Orthorhombic KIn2F7 from first principles

This crystal was derived from KTl2F7 (Cmmm) by replacing Tl by In.

How was it computed?
Structure relaxed by HSE06 in the program VASP. Also run on that structure: the hybrid PBE0 (VASP). Relaxed separately: r2SCAN (VASP) and the machine-learned potential PET-MAD-S 1.6.

Computing times, on virtual CPUs of a shared Intel Xeon server
Method | k-points | One run
HSE06 (VASP) | 3×3×4 | 7.6 min on 16 CPUs
r2SCAN (VASP) | 5×5×6 | 3.4 min on 4 CPUs
PBE0 (VASP) | 3×3×3 | 3.8 min on 8 CPUs
HSE06+BSE (VASP) | 4×4×5 | 11 min on 16 CPUs
PET-MAD-S 1.6 | n/a | under 1 s on 1 CPU
One run is the wall time to compute the 10-atom cell from scratch, at fixed geometry with those k-points, plus any analysis of its bands, orbitals and charges, which differs between methods. Semilocal runs correct the energies, forces and stresses of HSE06 (VASP) for a coarse k-mesh, and a single run's time leaves them out. The time of a method with +BSE in its name includes its semilocal bands and screening, but not the run whose gap it borrows.

PBE0 is a global hybrid on PBE. PBE0 typically makes a semiconductor's gap 0.5 eV too wide. The HSE06 k-mesh is coarse, which can put its gap about 0.05 eV off.

What does the calculation predict?
Band gap (eV): HSE06 gives 6.10, r2SCAN gives 4.75, PBE0 gives 6.84
Formation energy (eV/atom): HSE06 gives −2.741, r2SCAN gives −2.904, PET-MAD-S 1.6 gives −2.921
Volume per atom (Å³): HSE06 gives 15.26, r2SCAN gives 15.05, PET-MAD-S 1.6 gives 14.96
Bulk modulus (GPa): PET-MAD-S 1.6 gives 78
Harmonic-mean electron mass (m_e): r2SCAN gives 0.488
Shear modulus (GPa): PET-MAD-S 1.6 gives 31
Debye temperature from elasticity (K): PET-MAD-S 1.6 gives 356

In HSE06 the gap is direct; the valence edge is mainly F p; the conduction edge is mainly In s. Excitons were added by the Bethe-Salpeter equation (HSE06+BSE, in VASP), on r2SCAN bands moved rigidly to the gap of HSE06. In tests, such excitons' binding energies lay 10 to 90% above those of published calculations. The ions are held still. In a polar crystal their screening weakens the real binding, at times severalfold if it is well under 1 eV. The equation's k-mesh and limited bands can put its refractive index 5% off, or 10% near the absorption edge. HSE06's gap is often 1 to 3 eV too narrow in a wide-gap crystal, and about 1 eV in a thin film, which puts the excitons too low by as much, and an index up to 15% too high. In HSE06+BSE, the lowest direct exciton's binding energy is 1.46 eV, the lowest bright exciton's energy is 4.64 eV and the mean refractive index at 589 nm is 1.53. The binding energy counts from the smallest direct gap, and that exciton is bright.

What is known of its stability?
At 0 K, local-orbital PBEsol in the program SIESTA finds it unstable, with imaginary vibration at the zone centre (down to 60i cm⁻¹).

Where are the atoms?
The crystal is orthorhombic, Cmmm (No. 65), with a = 6.704 Å, b = 10.937 Å, c = 4.163 Å. Its sites are F 2c (0, 1/2, 1/2), 4i (0, 0.2960, 0), 8q (0.189, 0.1443, 1/2); K 2a (0, 0, 0); In 4j (0, 0.3071, 1/2). In has 7 F at 2.08 to 2.19 Å.